Relaxed structures: MgHf2Ni4Al

The Mg and Al atoms of MgHf2Ni4Al were arranged in different patterns on the sites that they share. All patterns used one cell of 24 atoms with 6 of these sites, and the atoms and the lattice relaxed.

MgHf2Ni4Al (P-31m), relaxed in PBEsol (VASP):
{"group": "P-31m", "cell": {"a": 7.136, "c": 7.836}, "sites": [["Al", "1a", 0, 0, 0], ["Al", "2d", "1/3", "2/3", 0.5], ["Hf", "6k", 0, 0.3325, 0.2512], ["Mg", "1b", 0, 0, 0.5], ["Mg", "2c", "1/3", "2/3", 0], ["Ni", "6k", 0, 0.3256, 0.9098], ["Ni", "6k", 0, 0.3405, 0.5882]]}

MgHf2Ni4Al (P312), relaxed in PBEsol (VASP):
{"group": "P312", "cell": {"a": 7.134, "c": 7.845}, "sites": [["Al", "1d", "1/3", "2/3", 0.5], ["Al", "1e", "2/3", "1/3", 0], ["Al", "1f", "2/3", "1/3", 0.5], ["Hf", "6l", 0.3399, 0.0035, 0.2511], ["Mg", "1a", 0, 0, 0], ["Mg", "1b", 0, 0, 0.5], ["Mg", "1c", "1/3", "2/3", 0], ["Ni", "6l", 0.0007, 0.3397, 0.588], ["Ni", "6l", 0.3397, 0.0071, 0.91]]}
